Relaxed structures: Sc2BiTe

One point defect at a time was put into Sc2BiTe: Bi-on-Sc antisite (site 2 of 2); Te vacancy; C interstitial. The perfect cell has 28 atoms. Its lattice was held, and the atoms relaxed.

Sc2BiTe (R3m), relaxed in r2SCAN:
{"group": "R3m", "cell": {"a": 4.127, "c": 21.686}, "sites": [["Bi", "3a", 0, 0, 0.5831], ["Sc", "3a", 0, 0, 0.1715], ["Sc", "3a", 0, 0, 0.9993], ["Te", "3a", 0, 0, 0.7535]]}

Sc2BiTe (R3m), relaxed in PBEsol:
{"group": "R3m", "cell": {"a": 4.065, "c": 21.493}, "sites": [["Bi", "3a", 0, 0, 0.5833], ["Sc", "3a", 0, 0, 0.1708], ["Sc", "3a", 0, 0, 0], ["Te", "3a", 0, 0, 0.7533]]}

A neutral Bi-on-Sc antisite (site 2 of 2) in Sc2BiTe (R3m), 28-atom cell, relaxed in r2SCAN:
{"group": "R3", "cell": {"a": 10.92, "c": 21.686}, "sites": [["Bi", "3a", 0, 0, 0.4181], ["Bi", "3a", 0, 0, 0.8308], ["Bi", "9b", 0.047, 0.8095, 0.0827], ["Bi", "9b", 0.1378, 0.4231, 0.4157], ["Sc", "3a", 0, 0, 0.9991], ["Sc", "9b", 0.043, 0.8102, 0.6671], ["Sc", "9b", 0.0441, 0.8083, 0.4955], ["Sc", "9b", 0.1445, 0.4316, 0.828], ["Sc", "9b", 0.1523, 0.435, 0.9993], ["Te", "3a", 0, 0, 0.2451], ["Te", "9b", 0.0497, 0.7952, 0.9172], ["Te", "9b", 0.14, 0.4279, 0.2461]]}

A neutral Bi-on-Sc antisite (site 2 of 2) in Sc2BiTe (R3m), 28-atom cell, relaxed in PBEsol:
{"group": "R3", "cell": {"a": 10.755, "c": 21.493}, "sites": [["Bi", "3a", 0, 0, 0.4178], ["Bi", "3a", 0, 0, 0.8341], ["Bi", "9b", 0.0471, 0.8091, 0.082], ["Bi", "9b", 0.1393, 0.4246, 0.4159], ["Sc", "3a", 0, 0, 0.9978], ["Sc", "9b", 0.0441, 0.8085, 0.496], ["Sc", "9b", 0.0443, 0.8114, 0.6664], ["Sc", "9b", 0.1445, 0.4322, 0.8283], ["Sc", "9b", 0.1498, 0.4351, 0.999], ["Te", "3a", 0, 0, 0.2453], ["Te", "9b", 0.0509, 0.7939, 0.9173], ["Te", "9b", 0.1399, 0.4276, 0.2463]]}

A neutral Te vacancy in Sc2BiTe (R3m), 28-atom cell, relaxed in r2SCAN:
{"group": "R3", "cell": {"a": 10.92, "c": 21.686}, "sites": [["Bi", "3a", 0, 0, 0.1133], ["Bi", "9b", 0.0436, 0.8097, 0.8014], ["Bi", "9b", 0.1487, 0.4314, 0.1328], ["Sc", "3a", 0, 0, 0.5462], ["Sc", "3a", 0, 0, 0.7142], ["Sc", "9b", 0.0442, 0.8188, 0.2068], ["Sc", "9b", 0.0548, 0.8108, 0.3817], ["Sc", "9b", 0.1237, 0.4025, 0.7172], ["Sc", "9b", 0.1348, 0.4223, 0.5433], ["Te", "9b", 0.0468, 0.8059, 0.6271], ["Te", "9b", 0.1447, 0.4306, 0.9608]]}

A neutral Te vacancy in Sc2BiTe (R3m), 28-atom cell, relaxed in PBEsol:
{"group": "R3", "cell": {"a": 10.755, "c": 21.493}, "sites": [["Bi", "3a", 0, 0, 0.1169], ["Bi", "9b", 0.0437, 0.8097, 0.8001], ["Bi", "9b", 0.1456, 0.4305, 0.1327], ["Sc", "3a", 0, 0, 0.5461], ["Sc", "3a", 0, 0, 0.7131], ["Sc", "9b", 0.0445, 0.8167, 0.2079], ["Sc", "9b", 0.0505, 0.8107, 0.3811], ["Sc", "9b", 0.1282, 0.4085, 0.7159], ["Sc", "9b", 0.1369, 0.4248, 0.5445], ["Te", "9b", 0.0458, 0.8052, 0.6271], ["Te", "9b", 0.1447, 0.4309, 0.9611]]}

A neutral C interstitial in Sc2BiTe (R3m), 28-atom cell, relaxed in r2SCAN:
{"group": "R3", "cell": {"a": 10.92, "c": 21.686}, "sites": [["Bi", "3a", 0, 0, 0.5575], ["Bi", "9b", 0.0417, 0.805, 0.221], ["Bi", "9b", 0.1159, 0.391, 0.562], ["C", "3a", 0, 0, 0.8393], ["Sc", "3a", 0, 0, 0.1388], ["Sc", "3a", 0, 0, 0.9427], ["Sc", "9b", 0.0385, 0.8034, 0.6404], ["Sc", "9b", 0.0414, 0.8392, 0.8145], ["Sc", "9b", 0.1489, 0.4347, 0.9695], ["Sc", "9b", 0.1498, 0.4267, 0.1393], ["Te", "3a", 0, 0, 0.3882], ["Te", "9b", 0.0489, 0.8154, 0.0496], ["Te", "9b", 0.1375, 0.4242, 0.3863]]}

A neutral C interstitial in Sc2BiTe (R3m), 28-atom cell, relaxed in PBEsol:
{"group": "R3", "cell": {"a": 10.755, "c": 21.493}, "sites": [["Bi", "3a", 0, 0, 0.5564], ["Bi", "9b", 0.0436, 0.8061, 0.2206], ["Bi", "9b", 0.1174, 0.3933, 0.5618], ["C", "3a", 0, 0, 0.842], ["Sc", "3a", 0, 0, 0.1383], ["Sc", "3a", 0, 0, 0.9476], ["Sc", "9b", 0.0372, 0.8031, 0.6404], ["Sc", "9b", 0.0417, 0.8354, 0.8131], ["Sc", "9b", 0.1472, 0.4266, 0.1379], ["Sc", "9b", 0.1513, 0.4355, 0.9702], ["Te", "3a", 0, 0, 0.3885], ["Te", "9b", 0.0464, 0.8139, 0.0504], ["Te", "9b", 0.1368, 0.425, 0.3862]]}
